Relaxed structures: Mn6FePt

In Mn6FePt, one Mn atom in 24 (next to 2 Fe, 8 Mn and 2 Pt) was replaced by Cr or Cu. All runs used one cell of 32 atoms, in which the atoms and the lattice relaxed.

Cr substituting for Mn (next to 2 Fe, 8 Mn and 2 Pt) in Mn6FePt (P4/mmm), 1 in 24, spin-polarized, relaxed in PBEsol (doubtful):
32
Lattice="0 7.1181 0 -7.1926 0 0 3.5963 3.5591 7.0996" pbc="T T T"
Mn 0 0.005 0.001
Mn 0 3.554 0.001
Fe -5.39 5.339 0
Fe -1.802 5.339 0
Mn -3.596 1.78 1.676
Cr 0 1.78 1.669
Mn -5.384 3.556 1.676
Mn -1.809 3.556 1.676
Mn -3.596 5.339 1.676
Mn 0 5.339 1.677
Mn -5.384 7.121 1.676
Mn -1.809 7.121 1.676
Mn -3.596 3.561 3.55
Mn 0 3.555 3.549
Pt -5.394 5.339 3.549
Pt -1.799 5.339 3.549
Mn -3.596 7.117 3.55
Mn 0 7.122 3.549
Pt -5.384 8.898 3.56
Pt -1.808 8.898 3.56
Mn -1.797 3.559 5.427
Mn 1.797 3.559 5.427
Mn -3.596 5.339 5.429
Mn 0 5.339 5.412
Mn -1.797 7.118 5.427
Mn 1.797 7.118 5.427
Mn -3.596 8.898 5.439
Mn 0 8.898 5.42
Mn 0 3.557 7.095
Fe -1.774 5.339 7.086
Fe 1.774 5.339 7.086
Mn 0 7.12 7.095

Cu substituting for Mn (next to 2 Fe, 8 Mn and 2 Pt) in Mn6FePt (P4/mmm), 1 in 24, spin-polarized, relaxed in PBEsol (doubtful):
32
Lattice="0 7.1462 0 -7.1789 0 0 3.5895 3.5731 7.0904" pbc="T T T"
Fe -5.385 1.787 0.002
Fe -1.794 1.787 0.002
Mn -3.589 1.787 1.674
Cu 0 1.787 1.697
Mn -5.362 3.588 1.661
Mn -1.817 3.588 1.661
Mn -3.589 5.36 1.672
Mn 0 5.36 1.679
Mn -5.362 7.131 1.661
Mn -1.817 7.131 1.661
Pt -1.795 1.787 3.545
Pt 1.795 1.787 3.545
Mn -3.589 3.576 3.533
Pt -5.38 5.36 3.549
Pt -1.799 5.36 3.549
Mn -3.589 7.143 3.533
Mn 0 3.586 3.593
Mn 0 7.133 3.593
Mn -1.792 3.575 5.418
Mn 1.792 3.575 5.418
Mn -3.589 5.36 5.424
Mn 0 5.36 5.429
Mn -1.792 7.144 5.418
Mn 1.792 7.144 5.418
Mn -3.589 8.933 5.399
Mn 0 8.933 5.418
Mn 0 7.15 7.088
Mn -3.589 7.187 7.067
Fe -1.789 8.933 7.082
Fe 1.789 8.933 7.082
Mn -3.589 10.679 7.067
Mn 0 10.716 7.088
